Computed properties of Al6P5As (Pmm2)

This crystal was modelled from Ga6P5As (Pmm2; itself made from GaP by substitution) by replacing Ga by Al.

How was it computed?
PBE: plane-wave DFT (VASP), gave the structure
HSE06@PBE: hybrid DFT (GPAW), at the PBE geometry
PET-OMat-S: machine-learned potential, relaxed for itself

Computing times, on virtual CPUs of a shared server
Method | k-points | One run
PBE (VASP) | 6×2×5 | not given
HSE06@PBE (GPAW) | 4×1×3 | 58 s on 2 CPUs
PET-OMat-S | n/a | under 1 s on 1 CPU
One run is the wall time to compute the 12-atom cell from scratch, at fixed geometry with those k-points, plus any analysis of its bands, orbitals and charges, which differs between methods.

The HSE06@PBE k-mesh misses a band edge, which was reached by a step of 0.66 eV along the PBE bands. The formation energy's elemental references include orthorhombic P.

What does the calculation predict?
Property | Method and value
Band gap (eV) | PBE gives 1.36, HSE06@PBE gives 2.07
Formation energy (eV/atom) | PBE gives −0.603, PET-OMat-S gives −0.601
Volume per atom (Å³) | PBE gives 21.28, PET-OMat-S gives 21.30
Bulk modulus (GPa) | PET-OMat-S gives 80
Harmonic-mean electron mass (m_e) | PBE gives 0.317
Harmonic-mean hole mass (m_e) | PBE gives 0.43

In PBE the gap is indirect; the valence edge is mainly As p and P p; the conduction edge is mainly Al p and P s.

What is known of its stability?
At 0 K, PET-OMat-S finds no imaginary vibration in a supercell of 48 atoms.

Where are the atoms?
The crystal is orthorhombic (Pmm2). Its primitive cell in extended XYZ format, in Å:
12
Lattice="0 0 3.9209 11.7657 0 0 0 5.5357 0" pbc="T T T"
P 9.765 1.386 0
P 7.814 4.152 1.96
P 5.883 1.379 0
P 3.951 4.152 1.96
P 2 1.386 0
Al 0 0.079 0
Al 9.736 2.749 1.96
Al 7.828 5.522 0
Al 5.883 2.755 1.96
Al 3.938 5.522 0
Al 2.029 2.749 1.96
As 0 4.15 1.96